Relaxed structures: NbB2

In NbB2, one B atom in 36 was replaced by O, Cl or Se. All runs used one cell of 54 atoms, in which the atoms and the lattice relaxed.

Cl substituting for B in NbB2 (P-3m1), 1 in 36, relaxed in r2SCAN:
{"group": "R3m", "cell": {"a": 9.407, "c": 20.176}, "sites": [["B", "3a", 0, 0, 0.1933], ["B", "3a", 0, 0, 0.3604], ["B", "3a", 0, 0, 0.5281], ["B", "3a", 0, 0, 0.6943], ["B", "3a", 0, 0, 0.8659], ["B", "9b", 0.0773, 0.5387, 0.6848], ["B", "9b", 0.1085, 0.217, 0.8641], ["B", "9b", 0.1104, 0.5552, 0.0268], ["B", "9b", 0.1107, 0.5554, 0.8589], ["B", "9b", 0.1108, 0.2216, 0.6939], ["B", "9b", 0.1108, 0.5554, 0.1948], ["B", "18c", 0.0002, 0.3325, 0.3605], ["B", "18c", 0.0007, 0.3338, 0.5279], ["Cl", "3a", 0, 0, 0.0592], ["Nb", "9b", 0.2093, 0.4187, 0.7842], ["Nb", "9b", 0.2153, 0.1077, 0.2739], ["Nb", "9b", 0.2189, 0.4377, 0.6083], ["Nb", "9b", 0.2201, 0.1101, 0.6112], ["Nb", "9b", 0.2203, 0.1102, 0.444], ["Nb", "9b", 0.2222, 0.4444, 0.4444]]}

Cl substituting for B in NbB2 (P-3m1), 1 in 36, relaxed in PBEsol:
{"group": "R3m", "cell": {"a": 9.388, "c": 19.889}, "sites": [["B", "3a", 0, 0, 0.1924], ["B", "3a", 0, 0, 0.3606], ["B", "3a", 0, 0, 0.5281], ["B", "3a", 0, 0, 0.6944], ["B", "3a", 0, 0, 0.8657], ["B", "9b", 0.0776, 0.5388, 0.6869], ["B", "9b", 0.109, 0.218, 0.8637], ["B", "9b", 0.1104, 0.2208, 0.6939], ["B", "9b", 0.1105, 0.5552, 0.0269], ["B", "9b", 0.1106, 0.5553, 0.1949], ["B", "9b", 0.1108, 0.5554, 0.8592], ["B", "18c", 0.0002, 0.3349, 0.0272], ["B", "18c", 0.0004, 0.3337, 0.5278], ["Cl", "3a", 0, 0, 0.055], ["Nb", "9b", 0.2107, 0.4213, 0.7826], ["Nb", "9b", 0.2157, 0.1079, 0.2746], ["Nb", "9b", 0.2189, 0.4379, 0.6089], ["Nb", "9b", 0.2199, 0.11, 0.4441], ["Nb", "9b", 0.2203, 0.1102, 0.6111], ["Nb", "9b", 0.2222, 0.4444, 0.4445]]}

Se substituting for B in NbB2 (P-3m1), 1 in 36, relaxed in r2SCAN:
{"group": "R3m", "cell": {"a": 9.363, "c": 20.297}, "sites": [["B", "3a", 0, 0, 0.1933], ["B", "3a", 0, 0, 0.3609], ["B", "3a", 0, 0, 0.5289], ["B", "3a", 0, 0, 0.6945], ["B", "3a", 0, 0, 0.8611], ["B", "9b", 0.0811, 0.5406, 0.6939], ["B", "9b", 0.1098, 0.5549, 0.3613], ["B", "9b", 0.1099, 0.2199, 0.5269], ["B", "9b", 0.1101, 0.5551, 0.8615], ["B", "9b", 0.1104, 0.2207, 0.8616], ["B", "9b", 0.1108, 0.2215, 0.3609], ["B", "18c", 0.0003, 0.3321, 0.5279], ["B", "18c", 0.0024, 0.3339, 0.3612], ["Nb", "9b", 0.2165, 0.433, 0.7854], ["Nb", "9b", 0.2168, 0.4336, 0.6042], ["Nb", "9b", 0.2187, 0.1094, 0.4465], ["Nb", "9b", 0.2199, 0.11, 0.275], ["Nb", "9b", 0.2204, 0.1102, 0.6113], ["Nb", "9b", 0.2222, 0.4443, 0.4442], ["Se", "3a", 0, 0, 0.0285]]}

Se substituting for B in NbB2 (P-3m1), 1 in 36, relaxed in PBEsol:
{"group": "R3m", "cell": {"a": 9.355, "c": 19.972}, "sites": [["B", "3a", 0, 0, 0.1935], ["B", "3a", 0, 0, 0.361], ["B", "3a", 0, 0, 0.5286], ["B", "3a", 0, 0, 0.6946], ["B", "3a", 0, 0, 0.8613], ["B", "9b", 0.0803, 0.5402, 0.6941], ["B", "9b", 0.1103, 0.2205, 0.5272], ["B", "9b", 0.1104, 0.2208, 0.8617], ["B", "9b", 0.1105, 0.5552, 0.8612], ["B", "9b", 0.1109, 0.2218, 0.361], ["B", "9b", 0.1109, 0.2219, 0.6946], ["B", "18c", 0.0001, 0.3326, 0.5278], ["B", "18c", 0.0035, 0.334, 0.3611], ["Nb", "9b", 0.2171, 0.4342, 0.7826], ["Nb", "9b", 0.2175, 0.4349, 0.6067], ["Nb", "9b", 0.219, 0.1095, 0.4459], ["Nb", "9b", 0.2196, 0.1098, 0.2759], ["Nb", "9b", 0.2208, 0.1104, 0.6112], ["Nb", "9b", 0.2221, 0.1111, 0.7777], ["Se", "3a", 0, 0, 0.0284]]}
